Relaxed structures: HfNb2V3N6

A uniaxial stress strained HfNb2V3N6 along [11-20]. Positive strain is tensile. The atoms and the rest of the lattice relaxed, so that the only stress is the imposed one.

HfNb2V3N6 (P3m1), -1% uniaxial strain along [11-20], relaxed in PBE (Quantum ESPRESSO):
{"group": "Cm", "cell": {"a": 5.071, "b": 2.89, "c": 16.069, "beta": 90.01}, "sites": [["Hf", "2a", 0.4984, 0.5, 0.9073], ["N", "2a", 0.1661, 0.5, 0.8171], ["N", "2a", 0.1663, 0.5, 0.9988], ["N", "2a", 0.1667, 0.5, 0.1717], ["N", "2a", 0.1668, 0.5, 0.3467], ["N", "2a", 0.1673, 0.5, 0.5042], ["N", "2a", 0.1674, 0.5, 0.6613], ["Nb", "2a", 0.334, 0, 0.0838], ["Nb", "2a", 0.4995, 0.5, 0.2597], ["V", "2a", 0.001, 0, 0.5829], ["V", "2a", 0.3328, 0, 0.7407], ["V", "2a", 0.3336, 0, 0.4259]]}

HfNb2V3N6 (P3m1), +1% uniaxial strain along [11-20], relaxed in PBE (Quantum ESPRESSO):
{"group": "Cm", "cell": {"a": 5.043, "b": 2.949, "c": 16.01, "beta": 90.01}, "sites": [["Hf", "2a", 0.4986, 0.5, 0.9073], ["N", "2a", 0.3329, 0, 0.8174], ["N", "2a", 0.333, 0, 0.9987], ["N", "2a", 0.3334, 0, 0.1717], ["N", "2a", 0.3335, 0, 0.3464], ["N", "2a", 0.3339, 0, 0.5041], ["N", "2a", 0.334, 0, 0.6613], ["Nb", "2a", 0.1673, 0.5, 0.0838], ["Nb", "2a", 0.4995, 0.5, 0.2597], ["V", "2a", 0.0011, 0, 0.5829], ["V", "2a", 0.1661, 0.5, 0.7408], ["V", "2a", 0.1668, 0.5, 0.4259]]}

HfNb2V3N6 (P3m1), +2% uniaxial strain along [11-20], relaxed in PBE (Quantum ESPRESSO):
{"group": "Cm", "cell": {"a": 5.029, "b": 2.978, "c": 15.983, "beta": 90.01}, "sites": [["Hf", "2a", 0.4974, 0.5, 0.9073], ["N", "2a", 0.3324, 0, 0.8176], ["N", "2a", 0.3328, 0, 0.9987], ["N", "2a", 0.3334, 0, 0.1717], ["N", "2a", 0.3336, 0, 0.3463], ["N", "2a", 0.3344, 0, 0.5041], ["N", "2a", 0.3347, 0, 0.6613], ["Nb", "2a", 0.1677, 0.5, 0.0838], ["Nb", "2a", 0.499, 0.5, 0.2597], ["V", "2a", 0.0024, 0, 0.5829], ["V", "2a", 0.1654, 0.5, 0.7408], ["V", "2a", 0.1668, 0.5, 0.4259]]}

HfNb2V3N6 (P3m1), +2% uniaxial strain along [11-20], other dimensions held, relaxed in PBE (Quantum ESPRESSO):
{"group": "Cm", "cell": {"a": 5.057, "b": 2.978, "c": 16.039, "beta": 90.0}, "sites": [["Hf", "2a", 0.4979, 0.5, 0.9074], ["N", "2a", 0.3325, 0, 0.8177], ["N", "2a", 0.3329, 0, 0.9988], ["N", "2a", 0.3334, 0, 0.1716], ["N", "2a", 0.3336, 0, 0.3461], ["N", "2a", 0.3342, 0, 0.5041], ["N", "2a", 0.3345, 0, 0.6614], ["Nb", "2a", 0.1674, 0.5, 0.0838], ["Nb", "2a", 0.4994, 0.5, 0.2596], ["V", "2a", 0.0022, 0, 0.5829], ["V", "2a", 0.1654, 0.5, 0.7409], ["V", "2a", 0.1666, 0.5, 0.4259]]}
